Tetragonal Rh2NiAgAl12 from first principles

This crystal was modelled from RhCuAl6 (P4/mmm; itself made from CuAl3 by substitution) by replacing Cu by Ni, then replacing 50% of the Ni by Ag in an ordered pattern.

The geometry is from PBEsol (420 eV cutoff) under symmetry constraints. Values from the machine-learned potential MACE-MPA-0 follow a separate relaxation.

Computing times, on virtual CPUs of a shared Intel Xeon (Granite Rapids) server
Method | k-points | One run
PBEsol | 5×5×5 | 46 s on 1 CPU
r2SCAN | 5×5×5 | 47 s on 1 CPU
MACE-MPA-0 | n/a | under 1 s on 1 CPU
One run is the wall time to compute the 16-atom cell from scratch, at fixed geometry with those k-points, plus any analysis of its bands, orbitals and charges, which differs between methods.

The density of states is a broadened average over interpolated bands, and can be 20% or more from the value at the Fermi level itself. PBEsol: This metal's shear constants change too much with the k-mesh or smearing to give. The properties listed below are for a state with no moment on Ni.

The crystal is tetragonal (I4/mmm). Its primitive cell in fractional coordinates:
a, b, c = 3.996, 3.996, 15.286 Å; α, β, γ = 97.51°, 97.51°, 90°
Al 0.1265 0.1265 0.253
Al 0.6267 0.6267 0.2535
Al 0.0585 0.5585 0.1171
Al 0.5585 0.0585 0.1171
Al 0.1961 0.6961 0.3922
Al 0.6961 0.1961 0.3922
Al 0.3733 0.3733 0.7465
Al 0.8735 0.8735 0.747
Al 0.3039 0.8039 0.6078
Al 0.8039 0.3039 0.6078
Al 0.4415 0.9415 0.8829
Al 0.9415 0.4415 0.8829
Ag 0 0 0
Ni 0.5 0.5 0
Rh 0.2504 0.2504 0.5008
Rh 0.7496 0.7496 0.4992

Property | Method and value
Formation energy (eV/atom) | PBEsol gives −0.312, MACE-MPA-0 gives −0.305
Volume per atom (Å³) | PBEsol gives 14.99, MACE-MPA-0 gives 15.39
Bulk modulus (GPa) | PBEsol gives 111, MACE-MPA-0 gives 105
Density of states within 0.4 eV of E_F (states/eV per atom) | PBEsol gives 0.36

It has no band gap in PBEsol.

At 0 K, PBEsol finds no imaginary vibration at the zone centre. Its PBEsol energy of mixing from RhNiAl6 and RhAgAl6 in the P4/mmm structure is +24 meV/atom.